Relaxed structures: In3AlN4

In In3AlN4, every In atom was replaced by Sc, Ga or As. Each began in the structure of In3AlN4, and the atoms and the lattice relaxed within its symmetry.

Sc3AlN4 (P-6m2), relaxed in PBE (VASP):
{"group": "P-6m2", "cell": {"a": 3.658, "c": 8.82}, "sites": [["Al", "1a", 0, 0, 0], ["N", "1e", "2/3", "1/3", 0], ["N", "1f", "2/3", "1/3", 0.5], ["N", "2g", 0, 0, 0.2383], ["Sc", "1b", 0, 0, 0.5], ["Sc", "2i", "2/3", "1/3", 0.2415]]}

Sc3AlN4 (P3m1), held on the lattice of In3AlN4, relaxed in PBE (VASP):
{"group": "P3m1", "cell": {"a": 3.462, "c": 11.315}, "sites": [["Al", "1a", 0, 0, 0.2559], ["N", "1a", 0, 0, 0.4277], ["N", "1a", 0, 0, 0.9439], ["N", "1c", "2/3", "1/3", 0.2061], ["N", "1c", "2/3", "1/3", 0.6838], ["Sc", "1a", 0, 0, 0.7476], ["Sc", "1c", "2/3", "1/3", 0.0078], ["Sc", "1c", "2/3", "1/3", 0.4873]]}
